Relaxed structures: VSnS2Se2

The amount of P in VSnS2Se2 was varied, by putting it in place of one Se atom (site 1 of 4) in cells of 24 and 12 atoms. In each cell the atoms and the lattice relaxed.

VSnS2Se2 (Pm), spin-polarized, relaxed in r2SCAN+D3(BJ) (our DFT code):
{"group": "Pm", "cell": {"a": 6.405, "b": 3.524, "c": 11.798, "beta": 90.61}, "sites": [["S", "1a", 0.6571, 0, 0.8819], ["S", "1a", 0.6578, 0, 0.3827], ["S", "1b", 0.1778, 0.5, 0.8846], ["S", "1b", 0.8054, 0.5, 0.1178], ["Se", "1a", 0.3547, 0, 0.6238], ["Se", "1a", 0.3594, 0, 0.1241], ["Se", "1b", 0.1815, 0.5, 0.3668], ["Se", "1b", 0.8033, 0.5, 0.6331], ["Sn", "1a", 0.0018, 0, 0.5066], ["Sn", "1a", 0.9993, 0, 0.0101], ["V", "1b", 0.4973, 0.5, 0.983], ["V", "1b", 0.5046, 0.5, 0.4854]]}

VSnS2Se2 (Pm), spin-polarized, relaxed in optPBE-vdW (VASP):
{"group": "Pm", "cell": {"a": 6.547, "b": 3.569, "c": 12.033, "beta": 91.6}, "sites": [["S", "1a", 0.6506, 0, 0.8846], ["S", "1a", 0.6526, 0, 0.3846], ["S", "1b", 0.1886, 0.5, 0.8851], ["S", "1b", 0.7938, 0.5, 0.1176], ["Se", "1a", 0.365, 0, 0.6213], ["Se", "1a", 0.3665, 0, 0.1216], ["Se", "1b", 0.1887, 0.5, 0.3665], ["Se", "1b", 0.7955, 0.5, 0.6322], ["Sn", "1a", 0.005, 0, 0.5098], ["Sn", "1a", 0.9971, 0, 0.0159], ["V", "1b", 0.4928, 0.5, 0.9791], ["V", "1b", 0.5038, 0.5, 0.4816]]}

VSnS2Se2 (Pm), spin-polarized, relaxed in HSE06+D3(BJ) (our DFT code):
{"group": "Pm", "cell": {"a": 6.33, "b": 3.488, "c": 11.191, "beta": 90.09}, "sites": [["S", "1a", 0.6502, 0, 0.8774], ["S", "1a", 0.6627, 0, 0.3742], ["S", "1b", 0.1786, 0.5, 0.8809], ["S", "1b", 0.8069, 0.5, 0.125], ["Se", "1a", 0.3462, 0, 0.6283], ["Se", "1a", 0.3508, 0, 0.1344], ["Se", "1b", 0.1884, 0.5, 0.3545], ["Se", "1b", 0.8077, 0.5, 0.639], ["Sn", "1a", 0.0006, 0, 0.4996], ["Sn", "1a", 0.9959, 0, 0.0052], ["V", "1b", 0.504, 0.5, 0.9932], ["V", "1b", 0.5077, 0.5, 0.4884]]}

P substituting for Se (site 1 of 4) in VSnS2Se2 (Pm), 12.5% P, spin-polarized, relaxed in r2SCAN+D3(BJ) (our DFT code):
24
Lattice="0 -7.0578 0 -6.4074 -3.5289 0.0166 0.0426 -3.5289 -11.6953" pbc="T T T"
V -3.162 -8.822 -11.466
V -3.146 -5.293 -11.476
S -4.188 -10.594 -10.273
S -1.117 -8.822 -10.323
S -4.188 -7.051 -10.273
S -1.107 -5.293 -10.306
Se -5.055 -8.822 -7.392
Se -2.254 -7.093 -7.359
Se -2.254 -3.494 -7.359
P -5.135 -5.293 -7.237
V -3.133 -5.293 -6.001
Sn -0.007 -7.062 -5.924
Sn -0.007 -3.524 -5.924
V -3.328 -8.822 -5.539
S -4.128 -10.58 -4.473
S -4.128 -7.065 -4.473
Se -1.23 -8.822 -4.274
Se -1.107 -5.293 -4.311
S -5.154 -8.822 -1.358
Se -2.295 -7.057 -1.438
S -5.153 -5.293 -1.36
Se -2.295 -3.529 -1.438
Sn -6.404 -10.587 -0.083
Sn -6.404 -7.058 -0.083

P substituting for Se (site 1 of 4) in VSnS2Se2 (Pm), 12.5% P, spin-polarized, relaxed in rVV10 (our DFT code):
24
Lattice="0 -7.2038 0 -6.5702 -3.6019 0.0702 0.1417 -3.6019 -11.5965" pbc="T T T"
V -3.087 -5.403 -11.331
V -3.143 -9.005 -11.249
S -1.155 -9.005 -10.19
S -1.135 -5.403 -10.172
S -4.157 -10.81 -10.14
S -4.157 -7.2 -10.14
Se -2.284 -10.778 -7.299
Se -5.129 -9.005 -7.331
Se -2.284 -7.231 -7.299
P -5.145 -5.403 -7.159
V -3.147 -5.403 -5.984
Sn 0.061 -7.205 -5.849
Sn 0.061 -3.6 -5.849
V -3.395 -9.005 -5.444
S -4.16 -10.797 -4.378
S -4.16 -7.212 -4.378
Se -1.259 -9.005 -4.176
Se -1.186 -5.403 -4.218
Se -2.394 -7.199 -1.418
Se -2.394 -3.607 -1.418
S -5.2 -9.005 -1.341
S -5.188 -5.403 -1.34
Sn -6.553 -10.808 -0.108
Sn -6.553 -7.202 -0.108

P substituting for Se (site 1 of 4) in VSnS2Se2 (Pm), 12.5% P, spin-polarized, relaxed in optPBE-vdW (VASP):
24
Lattice="0 -7.172 0 -6.5371 -3.586 0.0784 0.1556 -3.586 -11.9201" pbc="T T T"
V -3.045 -5.379 -11.679
V -3.131 -8.965 -11.555
S -4.125 -10.763 -10.455
S -1.13 -8.965 -10.513
S -4.125 -7.167 -10.455
S -1.099 -5.379 -10.497
Se -5.093 -8.965 -7.483
Se -2.261 -7.204 -7.463
Se -2.261 -3.554 -7.463
P -5.119 -5.379 -7.309
V -3.116 -5.379 -6.151
Sn 0.068 -7.172 -6.007
Sn 0.068 -3.586 -6.007
V -3.365 -8.965 -5.61
S -4.131 -10.753 -4.541
S -4.131 -7.177 -4.541
Se -1.172 -5.379 -4.386
Se -1.236 -8.965 -4.343
Se -2.383 -7.165 -1.411
Se -2.383 -3.593 -1.411
S -5.188 -8.965 -1.33
S -5.171 -5.379 -1.323
Sn -6.524 -10.76 -0.083
Sn -6.524 -7.17 -0.083

P substituting for Se (site 1 of 4) in VSnS2Se2 (Pm), 25% P, spin-polarized, relaxed in r2SCAN+D3(BJ) (our DFT code):
12
Lattice="0 -3.5623 0 6.3695 0 0.2391 0.4254 0 12.1475" pbc="T T T"
V 2.993 -1.781 0.208
S 1.952 0 1.417
S 4.986 -1.781 1.536
P 2.341 -1.781 4.486
Se 3.957 0 4.565
Sn 0.567 0 6.038
V 3.368 -1.781 6.697
Se 5.614 -1.781 7.692
S 2.431 0 7.839
S 1.51 -1.781 10.782
Se 4.428 0 10.774
Sn 6.623 0 12.284

P substituting for Se (site 1 of 4) in VSnS2Se2 (Pm), 25% P, spin-polarized, relaxed in rVV10 (our DFT code):
12
Lattice="0 -3.5547 0 6.4878 0 -0.0346 -0.0766 0 11.8195" pbc="T T T"
V 3.261 -1.777 0.215
S 5.207 -1.777 1.39
S 2.209 0 1.368
P 1.672 -1.777 4.291
Se 3.936 0 4.47
Sn 0.071 0 5.629
V 3.04 -1.777 6.252
Se 5.214 -1.777 7.354
S 2.147 0 7.454
Se 4.049 0 10.306
S 1.254 -1.777 10.377
Sn 6.405 0 11.602

P substituting for Se (site 1 of 4) in VSnS2Se2 (Pm), 25% P, spin-polarized, relaxed in optPBE-vdW (VASP):
12
Lattice="0 -3.6087 0 6.4904 0 0.1753 0.3006 0 12.4414" pbc="T T T"
V 3.098 -1.804 0.273
S 2.029 0 1.407
S 5.039 -1.804 1.496
P 2.342 -1.804 4.59
Se 3.98 0 4.629
Sn 0.411 0 6.175
V 3.34 -1.804 6.806
Se 5.578 -1.804 7.881
S 2.425 0 7.935
S 1.521 -1.804 11.041
Se 4.334 0 11.044
Sn 6.649 0 12.422

P substituting for Se (site 1 of 4) in VSnS2Se2 (Pm), 25% P, spin-polarized, relaxed in HSE06+D3(BJ) (our DFT code):
12
Lattice="0 -3.5187 0 6.2794 0 0.2227 0.4001 0 11.8252" pbc="T T T"
V 2.948 -1.759 0.114
S 1.969 0 1.405
S 4.94 -1.759 1.528
P 2.287 -1.759 4.312
Se 3.891 0 4.42
Sn 0.519 0 5.873
V 3.295 -1.759 6.541
Se 5.535 -1.759 7.533
S 2.329 0 7.69
Se 4.381 0 10.42
S 1.455 -1.759 10.456
Sn 6.527 0 11.996
